Monoclinic Mg3Mn3CoO8 from first principles

The starting structure is that of Mg3Ni3MnO8 (R-3m), with Mn replaced by Co, and Ni replaced by Mn.

Method
VASP relaxed the atoms and the lattice in PBE+U, with PBE PAW potentials (O, Mg, Mn_pv, Co), a 520 eV cutoff, Gaussian smearing of 0.05 eV, U = 3.9 eV on Mn d, U = 3.32 eV on Co d and 5×5×5 k-points along the computed cell's own vectors. r2SCAN was run once at that geometry, with no U, from the same starting spins. The spins are collinear and spin–orbit coupling is left out, so no moment has an orbital part. An atom's moment is the part within a sphere round it, so the atoms' moments needn't add up to the cell's. In a test, such moments on V to Ni lay typically 0.2 to 0.4 μB from measured ordered moments. In a test, a search of spin orders like the one below ended with antiparallel spins for three in four known antiferromagnets, and with parallel ones for seven in eight ferromagnets.

Computing times, on virtual CPUs of a shared server
Method | k-points | Work | Runs | Total CPU time
PBE+U (VASP) | 5×5×5 | 1 cell of 15 atoms, relaxed | 19 | 6.8 h
r2SCAN (VASP) | 5×5×5 | 1 cell of 15 atoms, fixed geometry | 1 | 39 min
A total includes any relaxation, mostly from another method's geometry, and further runs for band edges, spin states, other properties or references, whose cells and meshes can differ.

A machine-learned potential finds that the relaxed structure, once disturbed, distorts and gains about 5 meV per atom or more. In a metal, r2SCAN tends to overstate moments. The PBE+U formation energy is against the pure elements, each relaxed by the same method but with no U on Mn or Co. It includes the fitted corrections of Wang et al. (2021) that the Materials Project uses: −0.687 eV for each O, −1.668 eV for each Mn and −1.638 eV for each Co. In a test on known compounds, such values lay typically 0.05 eV per atom from measured enthalpies, and over 0.18 in one case of ten. It doesn't show whether the crystal is stable against other compounds.

Results
Net spin moment of the 15-atom cell: PBE+U gives 4.12 μB, r2SCAN gives 4.29 μB
Formation energy: PBE+U gives −2.280 eV/atom
Volume: PBE+U gives 10.49 Å³ per atom

In PBE+U the state given has antiparallel spins that don't cancel, and no gap or one of under 0.1 eV. Its spins started with sizes of 5 μB on Mn. The crystal was first relaxed from a start with parallel spins, and one other pattern of signs was then tried at that geometry. That lay 18 meV per atom of Mn below the first state, so it was relaxed in its turn and is the one given. The first had parallel spins, with a net moment of 14.00 μB for this cell. An order that wasn't tried may lie lower. The same was done from high starting moments on Co, which ended 55 meV per atom higher, with up to 3.1 μB on Co. The relaxation kept the symmetry of the atoms and their starting spins. Any distortions of under 0.02 Å were then averaged out. The crystal started in the space group R-3m and ended in C2/m. That change may belong to this one state at 0 K, and need not be seen in a sample.

Structure
The crystal is monoclinic (C2/m). Its 15-atom cell in POSCAR format:
Mg3Mn3CoO8
1.0
2.9584 1.8003 4.935
-3.0798 1.7781 5.0173
-0.0799 -3.4622 4.935
O Mg Mn Co
8 3 3 1
Direct
0.7449 0.7388 0.7449
0.2551 0.2612 0.2551
0.7653 0.7821 0.2278
0.2278 0.7821 0.7653
0.7677 0.2335 0.7677
0.2347 0.2179 0.7722
0.7722 0.2179 0.2347
0.2323 0.7665 0.2323
0.5 0.5 0
0 0.5 0.5
0.5 0 0.5
0 0 0.5
0.5 0 0
0 0.5 0
0 0 0

Spin moments in μB, in the same order of atoms:
PBE+U: 0.04 0.04 −0.05 −0.05 0.00 −0.05 −0.05 0.00 0.01 0.01 −0.01 4.34 4.34 −4.56 0.02
r2SCAN: 0.06 0.06 −0.03 −0.03 0.05 −0.03 −0.03 0.05 0.01 0.01 −0.01 4.22 4.22 −4.41 0.03